Relaxed structures: CuInS2

The amount of Ti in CuInS2 was varied, by putting it in place of one Cu atom in cells of 40 and 16 atoms. In each cell the atoms and the lattice relaxed.

CuInS2 (I-42d), relaxed in B3LYP:
{"group": "I-42d", "cell": {"a": 5.649, "c": 11.355}, "sites": [["Cu", "4a", 0, 0, 0], ["In", "4b", 0, 0, 0.5], ["S", "8d", 0.2315, 0.25, 0.125]]}

Ti substituting for Cu in CuInS2 (I-42d), 10% Ti, spin-polarized, relaxed in r2SCAN:
{"group": "I-4", "cell": {"a": 12.435, "c": 11.215}, "sites": [["Cu", "2b", 0, 0, 0.5], ["Cu", "8g", 0.0996, 0.2985, 0.9984], ["Cu", "8g", 0.1004, 0.7993, 0.7509], ["In", "2a", 0, 0, 0], ["In", "2d", 0, 0.5, 0.75], ["In", "8g", 0.1004, 0.8056, 0.2463], ["In", "8g", 0.1039, 0.2972, 0.5049], ["S", "8g", 0.0362, 0.1429, 0.6258], ["S", "8g", 0.0437, 0.6614, 0.8747], ["S", "8g", 0.0569, 0.646, 0.3797], ["S", "8g", 0.0628, 0.1555, 0.124], ["S", "8g", 0.2377, 0.7439, 0.6255], ["Ti", "2c", 0, 0.5, 0.25]]}

Ti substituting for Cu in CuInS2 (I-42d), 10% Ti, spin-polarized, relaxed in PBEsol:
{"group": "I-4", "cell": {"a": 12.345, "c": 11.117}, "sites": [["Cu", "2b", 0, 0, 0.5], ["Cu", "8g", 0.0998, 0.2988, 0.9988], ["Cu", "8g", 0.1002, 0.7994, 0.751], ["In", "2a", 0, 0, 0], ["In", "2d", 0, 0.5, 0.75], ["In", "8g", 0.1009, 0.8055, 0.2457], ["In", "8g", 0.1033, 0.2974, 0.5049], ["S", "8g", 0.0343, 0.1418, 0.6258], ["S", "8g", 0.0425, 0.6632, 0.8746], ["S", "8g", 0.058, 0.6425, 0.3778], ["S", "8g", 0.0646, 0.1563, 0.1239], ["S", "8g", 0.2353, 0.7431, 0.625], ["Ti", "2c", 0, 0.5, 0.25]]}

Ti substituting for Cu in CuInS2 (I-42d), 25% Ti, spin-polarized, relaxed in r2SCAN:
16
Lattice="-2.8124 -2.8102 -5.6462 2.8124 2.8102 -5.6462 5.6356 -5.6308 0" pbc="T T T"
S 4.343 -4.254 -9.943
S 1.188 -1.374 -9.856
Cu 0.003 -2.813 -8.465
In 2.821 -5.628 -8.422
S 1.405 -4.038 -7.075
S -1.4 -1.588 -7.075
S 7.111 -4.072 -7.01
S 4.154 -1.564 -7.01
In -0.052 -5.537 -5.646
Cu 2.767 -2.858 -5.642
Cu -2.762 -2.767 -5.642
In 0.057 -0.088 -5.646
S 4.11 -4.192 -4.297
S 1.63 -1.442 -4.209
In 0.003 -2.813 -2.867
Ti 2.821 -5.628 -2.828

Ti substituting for Cu in CuInS2 (I-42d), 25% Ti, spin-polarized, relaxed in PBEsol (doubtful):
16
Lattice="-2.778 -2.7955 -5.5449 2.778 2.7955 -5.5449 5.6361 -5.6706 0" pbc="T T T"
S 4.407 -4.255 -9.756
S 1.179 -1.382 -9.714
In 2.838 -5.651 -8.28
In 2.798 -0.02 -8.257
S 1.406 -4.034 -6.98
S -1.366 -1.597 -6.98
S 7.011 -3.976 -6.865
S 4.221 -1.735 -6.865
In -0.021 -5.548 -5.546
Cu 2.739 -2.902 -5.531
Cu -2.699 -2.729 -5.531
In 0.061 -0.083 -5.546
S 4.047 -4.251 -4.211
S 1.639 -1.453 -4.169
Ti 2.838 -5.651 -2.772
Cu 2.798 -0.02 -2.806

Ti substituting for Cu in CuInS2 (I-42d), 25% Ti, spin-polarized, relaxed in HSE06:
16
Lattice="-2.8232 -2.8194 -5.6953 2.8232 2.8194 -5.6953 5.6563 -5.6481 0" pbc="T T T"
S 4.307 -4.273 -10.025
S 1.243 -1.384 -9.947
In 2.831 -5.646 -8.488
Cu 0.002 -2.822 -8.536
S 1.413 -4.095 -7.131
S 7.129 -4.141 -7.077
S -1.408 -1.549 -7.131
S 4.178 -1.512 -7.077
In -0.044 -5.558 -5.692
Cu 2.779 -2.858 -5.691
Cu -2.775 -2.785 -5.691
In 0.048 -0.086 -5.692
S 4.178 -4.199 -4.33
S 1.585 -1.44 -4.252
Ti 2.831 -5.646 -2.861
In 0.002 -2.822 -2.896
